Relaxed structures: Sr5CdO6

In Sr5CdO6, a fraction x of the Sr atoms was replaced by Ba. Every composition used one cell of 12 atoms with 5 of these sites, and the atoms and the lattice relaxed.

Sr5CdO6 (Pmmm), relaxed in PBE+D3 (SIESTA):
{"group": "Pmmm", "cell": {"a": 3.598, "b": 5.105, "c": 10.725}, "sites": [["Cd", "1d", 0.5, 0, 0.5], ["O", "1a", 0, 0, 0], ["O", "1h", 0.5, 0.5, 0.5], ["O", "2q", 0, 0, 0.3431], ["O", "2t", 0.5, 0.5, 0.1686], ["Sr", "1e", 0, 0.5, 0], ["Sr", "2r", 0, 0.5, 0.3402], ["Sr", "2s", 0.5, 0, 0.1718]]}

Ba2Sr3CdO6 (Pmm2), unstable to distortion according to a learned potential, relaxed in PBE+D3 (SIESTA):
{"group": "Pmm2", "cell": {"a": 3.673, "b": 5.266, "c": 11.044}, "sites": [["Ba", "1b", 0, 0.5, 0.6584], ["Ba", "1c", 0.5, 0, 0.1723], ["Cd", "1c", 0.5, 0, 0.4984], ["O", "1a", 0, 0, 0.3557], ["O", "1a", 0, 0, 0.6587], ["O", "1a", 0, 0, 0.9903], ["O", "1d", 0.5, 0.5, 0.1678], ["O", "1d", 0.5, 0.5, 0.4879], ["O", "1d", 0.5, 0.5, 0.8426], ["Sr", "1b", 0, 0.5, 0.3396], ["Sr", "1b", 0, 0.5, 0.9979], ["Sr", "1c", 0.5, 0, 0.8303]]}

Ba3Sr2CdO6 (Pmmm), unstable to distortion according to a learned potential, relaxed in PBE+D3 (SIESTA):
{"group": "Pmmm", "cell": {"a": 3.769, "b": 5.311, "c": 11.225}, "sites": [["Ba", "1e", 0, 0.5, 0], ["Ba", "2r", 0, 0.5, 0.3396], ["Cd", "1d", 0.5, 0, 0.5], ["O", "1a", 0, 0, 0], ["O", "1h", 0.5, 0.5, 0.5], ["O", "2q", 0, 0, 0.3408], ["O", "2t", 0.5, 0.5, 0.1683], ["Sr", "2s", 0.5, 0, 0.1707]]}

Ba4SrCdO6 (Pmmm), unstable to distortion according to a learned potential, relaxed in PBE+D3 (SIESTA):
{"group": "Pmmm", "cell": {"a": 3.757, "b": 5.394, "c": 11.328}, "sites": [["Ba", "2r", 0, 0.5, 0.3409], ["Ba", "2s", 0.5, 0, 0.1709], ["Cd", "1d", 0.5, 0, 0.5], ["O", "1a", 0, 0, 0], ["O", "1h", 0.5, 0.5, 0.5], ["O", "2q", 0, 0, 0.3553], ["O", "2t", 0.5, 0.5, 0.1559], ["Sr", "1e", 0, 0.5, 0]]}

Ba5CdO6 (Pmmm), unstable to distortion according to a learned potential, relaxed in PBE+D3 (SIESTA):
{"group": "Pmmm", "cell": {"a": 3.817, "b": 5.47, "c": 11.45}, "sites": [["Ba", "1e", 0, 0.5, 0], ["Ba", "2r", 0, 0.5, 0.3443], ["Ba", "2s", 0.5, 0, 0.1759], ["Cd", "1d", 0.5, 0, 0.5], ["O", "1a", 0, 0, 0], ["O", "1h", 0.5, 0.5, 0.5], ["O", "2q", 0, 0, 0.3549], ["O", "2t", 0.5, 0.5, 0.1687]]}
